Relaxed structures: Li2BaSrBi2

In Li2BaSrBi2, a fraction x of the Sr atoms was replaced by Ca. Every composition used one cell of 12 atoms with 2 of these sites, and the atoms and the lattice relaxed.

Li2BaSrBi2 (C2/m), relaxed in HSE06 (our DFT code):
{"group": "C2/m", "cell": {"a": 8.569, "b": 4.95, "c": 8.843, "beta": 90.01}, "sites": [["Ba", "2a", 0, 0, 0], ["Bi", "4i", 0.1667, 0.5, 0.2634], ["Li", "4i", 0.1667, 0.5, 0.7184], ["Sr", "2c", 0, 0, 0.5]]}

Li2BaSrBi2 (C2/m), relaxed in PBEsol (our DFT code):
{"group": "C2/m", "cell": {"a": 8.542, "b": 4.936, "c": 8.595, "beta": 90.01}, "sites": [["Ba", "2a", 0, 0, 0], ["Bi", "4i", 0.1668, 0.5, 0.2642], ["Li", "4i", 0.1667, 0.5, 0.7114], ["Sr", "2c", 0, 0, 0.5]]}

Li2BaSrBi2 (C2/m), relaxed in r2SCAN (our DFT code):
{"group": "C2/m", "cell": {"a": 8.587, "b": 4.961, "c": 8.872, "beta": 90.01}, "sites": [["Ba", "2a", 0, 0, 0], ["Bi", "4i", 0.1667, 0.5, 0.2635], ["Li", "4i", "1/6", 0.5, 0.719], ["Sr", "2c", 0, 0, 0.5]]}

Li2BaSrBi2 (C2/m), relaxed in LC-ωPBE (our DFT code):
{"group": "C2/m", "cell": {"a": 8.491, "b": 4.9, "c": 8.803, "beta": 90.0}, "sites": [["Ba", "2a", 0, 0, 0], ["Bi", "4i", 0.1666, 0.5, 0.7367], ["Li", "4i", 0.1669, 0.5, 0.2808], ["Sr", "2c", 0, 0, 0.5]]}

Li2BaSrBi2 (C2/m), relaxed in LDA (SIESTA):
{"group": "C2/m", "cell": {"a": 8.479, "b": 4.899, "c": 8.414, "beta": 90.01}, "sites": [["Ba", "2a", 0, 0, 0], ["Bi", "4i", 0.1668, 0.5, 0.2652], ["Li", "4i", 0.1666, 0.5, 0.7024], ["Sr", "2c", 0, 0, 0.5]]}

Li4Ba2SrCaBi4 (C2/m), relaxed in PBEsol (our DFT code):
{"group": "C2/m", "cell": {"a": 18.735, "b": 4.93, "c": 8.535, "beta": 117.06}, "sites": [["Ba", "4i", 0.2494, 0.5, 0.7479], ["Bi", "4i", 0.1138, 0, 0.777], ["Bi", "4i", 0.1143, 0.5, 0.2846], ["Ca", "2d", 0, 0.5, 0.5], ["Li", "4i", 0.0904, 0, 0.4263], ["Li", "4i", 0.0923, 0.5, 0.9226], ["Sr", "2a", 0, 0, 0]]}

Li4Ba2SrCaBi4 (C2/m), relaxed in LC-ωPBE (our DFT code):
{"group": "C2/m", "cell": {"a": 19.038, "b": 4.898, "c": 8.491, "beta": 116.46}, "sites": [["Ba", "4i", 0.2495, 0.5, 0.7479], ["Bi", "4i", 0.1138, 0, 0.7773], ["Bi", "4i", 0.1146, 0.5, 0.2843], ["Ca", "2d", 0, 0.5, 0.5], ["Li", "4i", 0.0946, 0, 0.4299], ["Li", "4i", 0.096, 0.5, 0.9264], ["Sr", "2a", 0, 0, 0]]}

Li4Ba2SrCaBi4 (C2/m), relaxed in LDA (SIESTA):
{"group": "C2/m", "cell": {"a": 18.449, "b": 4.884, "c": 8.456, "beta": 117.24}, "sites": [["Ba", "4i", 0.2495, 0.5, 0.7484], ["Bi", "4i", 0.114, 0, 0.7769], ["Bi", "4i", 0.1144, 0.5, 0.285], ["Ca", "2d", 0, 0.5, 0.5], ["Li", "4i", 0.0867, 0, 0.4229], ["Li", "4i", 0.0885, 0.5, 0.9185], ["Sr", "2a", 0, 0, 0]]}

Li2BaCaBi2 (C2/m), relaxed in HSE06 (our DFT code):
{"group": "C2/m", "cell": {"a": 8.527, "b": 4.927, "c": 8.374, "beta": 90.02}, "sites": [["Ba", "2a", 0, 0, 0], ["Bi", "4i", 0.1667, 0.5, 0.2771], ["Ca", "2c", 0, 0, 0.5], ["Li", "4i", 0.1667, 0.5, 0.6688]]}

Li2BaCaBi2 (C2/m), relaxed in PBEsol (our DFT code):
{"group": "C2/m", "cell": {"a": 8.469, "b": 4.895, "c": 8.222, "beta": 90.01}, "sites": [["Ba", "2a", 0, 0, 0], ["Bi", "4i", 0.1668, 0.5, 0.2761], ["Ca", "2c", 0, 0, 0.5], ["Li", "4i", 0.1666, 0.5, 0.668]]}

Li2BaCaBi2 (C2/m), relaxed in r2SCAN (our DFT code):
{"group": "C2/m", "cell": {"a": 8.541, "b": 4.934, "c": 8.389, "beta": 90.01}, "sites": [["Ba", "2a", 0, 0, 0], ["Bi", "4i", 0.1667, 0.5, 0.2776], ["Ca", "2c", 0, 0, 0.5], ["Li", "4i", 0.1666, 0.5, 0.6679]]}

Li2BaCaBi2 (C2/m), relaxed in LC-ωPBE (our DFT code):
{"group": "C2/m", "cell": {"a": 8.452, "b": 4.878, "c": 8.326, "beta": 90.01}, "sites": [["Ba", "2a", 0, 0, 0], ["Bi", "4i", 0.1666, 0.5, 0.2772], ["Ca", "2c", 0, 0, 0.5], ["Li", "4i", 0.1669, 0.5, 0.6677]]}
